Relaxed structures: ZrSnSe4

In a sheet of ZrSnSe4, every Zr atom was replaced by Ti, Ge, Mo or Hf. Each began in the structure of ZrSnSe4, and the atoms and the in-plane lattice relaxed within its symmetry.

A sheet of ZrSnSe4, relaxed in PBEsol (VASP):
6
Lattice="6.697 0 0 0 3.7078 0 0 0 16.1932" pbc="T T F"
Se 2.201 0 6.511
Se 5.622 1.854 6.497
Zr 0 0 8.097
Sn 3.349 1.854 8.097
Se 4.496 0 9.682
Se 1.075 1.854 9.696

A sheet of TiSnSe4, relaxed in PBEsol (VASP):
6
Lattice="6.5387 0 0 0 3.579 0 0 0 16.157" pbc="T T F"
Se 2.02 0 6.505
Se 5.536 1.789 6.543
Ti 0 0 8.079
Sn 3.269 1.789 8.079
Se 1.003 1.789 9.614
Se 4.519 0 9.652

A sheet of MoSnSe4, unstable to distortion according to a learned potential, relaxed in PBEsol (VASP):
6
Lattice="6.8461 0 0 0 3.4363 0 0 0 16.1837" pbc="T T F"
Se 1.937 0 6.523
Se 5.713 1.718 6.585
Mo 0 0 8.092
Sn 3.423 1.718 8.092
Se 1.133 1.718 9.599
Se 4.909 0 9.66

A sheet of GeSnSe4, held on the lattice of ZrSnSe4, relaxed in PBEsol (VASP):
6
Lattice="6.6971 0 0 0 3.708 0 0 0 16.1932" pbc="T T F"
Se 2.13 0 6.562
Se 5.672 1.854 6.597
Ge 0 0 8.097
Sn 3.349 1.854 8.097
Se 4.567 0 9.631
Se 1.025 1.854 9.597
